Relaxed structures: InAlP2

One point defect at a time was put into InAlP2: Al vacancy; In vacancy; In interstitial. The perfect cell has 36 atoms. Its lattice was held, and the atoms relaxed.

A neutral Al vacancy in InAlP2 (P3m1), 36-atom cell, spin-polarized, relaxed in PBEsol:
{"group": "R3m", "cell": {"a": 11.997, "c": 19.753}, "sites": [["Al", "3a", 0, 0, 0.0538], ["Al", "3a", 0, 0, 0.3893], ["Al", "18c", 0.001, 0.3342, 0.0554], ["In", "9b", 0.2077, 0.1039, 0.5596], ["In", "9b", 0.2209, 0.1105, 0.219], ["In", "9b", 0.2222, 0.1111, 0.8827], ["P", "3a", 0, 0, 0.2694], ["P", "3a", 0, 0, 0.6335], ["P", "3a", 0, 0, 0.9335], ["P", "9b", 0.2201, 0.1101, 0.4283], ["P", "9b", 0.2205, 0.441, 0.4215], ["P", "9b", 0.2216, 0.1108, 0.0905], ["P", "18c", 0.0009, 0.3339, 0.6018]]}

A neutral In vacancy in InAlP2 (P3m1), 36-atom cell, spin-polarized, relaxed in PBEsol:
{"group": "R3m", "cell": {"a": 11.997, "c": 19.753}, "sites": [["Al", "9b", 0.1075, 0.2149, 0.9456], ["Al", "9b", 0.109, 0.218, 0.2762], ["Al", "9b", 0.1092, 0.5546, 0.2788], ["In", "3a", 0, 0, 0.4468], ["In", "3a", 0, 0, 0.7744], ["In", "18c", 0.0026, 0.324, 0.1107], ["P", "3a", 0, 0, 0.3184], ["P", "3a", 0, 0, 0.6462], ["P", "3a", 0, 0, 0.9876], ["P", "9b", 0.0904, 0.1807, 0.156], ["P", "9b", 0.1076, 0.5538, 0.1582], ["P", "9b", 0.1107, 0.5554, 0.4914], ["P", "18c", 0.0019, 0.3339, 0.9806]]}

A neutral In interstitial in InAlP2 (P3m1), 36-atom cell, relaxed in PBEsol:
{"group": "R3m", "cell": {"a": 11.997, "c": 19.753}, "sites": [["Al", "9b", 0.2145, 0.1073, 0.1629], ["Al", "9b", 0.2195, 0.4389, 0.4997], ["Al", "9b", 0.2202, 0.1101, 0.5033], ["In", "3a", 0, 0, 0.9342], ["In", "9b", 0.0881, 0.5441, 0.6686], ["In", "9b", 0.1089, 0.5545, 0.9965], ["In", "9b", 0.1103, 0.5551, 0.3346], ["P", "9b", 0.1, 0.55, 0.5341], ["P", "9b", 0.1106, 0.2212, 0.5392], ["P", "9b", 0.1109, 0.5555, 0.8682], ["P", "9b", 0.2071, 0.1036, 0.3846], ["P", "9b", 0.2178, 0.1089, 0.0439], ["P", "9b", 0.2217, 0.4434, 0.3812]]}
